Monoclinic Mg2ZnHgSi4As8 from first principles

This crystal was derived from MgHgSi2As4 (I-4) by rearranging the Mg and Si atoms into a pattern of space group Ama2, then replacing 50% of the Hg by Zn in an ordered pattern.

Method
Structure relaxed by PBEsol in the program VASP. Also run on that structure: the hybrid SCAN0 (VASP). Relaxed separately: the machine-learned potential SevenNet-0.

Computing times, on virtual CPUs of a shared Intel Xeon server
Method | k-points | One run
PBEsol (VASP) | 4×4×3 | 3.6 min on 1 CPU
r2SCAN (VASP) | 4×4×3 | 3 min on 6 CPUs
SCAN0 (VASP) | 2×2×2 | 2.8 min on 8 CPUs
HSE06 (VASP) | 2×2×2 | 3.2 min on 8 CPUs
SevenNet-0 | n/a | under 1 s on 1 CPU
One run is the wall time to compute the 16-atom cell from scratch, at fixed geometry with those k-points, plus any analysis of its bands, orbitals and charges, which differs between methods.

Spin-orbit coupling is left out of the properties listed below, though the crystal holds Hg. SCAN0 is a global hybrid on the meta-GGA SCAN. SCAN0 typically makes a semiconductor's gap 0.7 eV too wide.

Structure
The crystal is monoclinic (Pm). Its primitive cell in POSCAR format:
Mg2ZnHgSi4As8
1.0
-2.857 2.857 5.5761
2.9267 -2.9267 5.6488
5.734 5.734 0
Mg Si As Zn Hg
2 4 8 1 1
Direct
0.9838 0.0134 0.0065
0.9838 0.0134 0.4935
0.5001 0.5099 0.4983
0.5001 0.5099 0.0017
0.5227 0.9742 0.25
0.9862 0.5182 0.75
0.3724 0.8658 0.0189
0.8642 0.3942 0.5082
0.8678 0.8689 0.25
0.3665 0.3818 0.75
0.3724 0.8658 0.4811
0.8642 0.3942 0.9918
0.3824 0.3561 0.25
0.9175 0.8547 0.75
0.9876 0.5107 0.25
0.5284 0.9688 0.75

Properties
Property | Method and value
Band gap (eV) | PBEsol gives 0.00, SCAN0 gives 0.49
Formation energy (eV/atom) | PBEsol gives −0.090, SevenNet-0 gives −0.155
Volume per atom (Å³) | PBEsol gives 23.26, SevenNet-0 gives 24.36
Bulk modulus (GPa) | PBEsol gives 59, SevenNet-0 gives 48

It has no band gap in PBEsol.

Stability
At 0 K, PBEsol finds no imaginary vibration at the zone centre.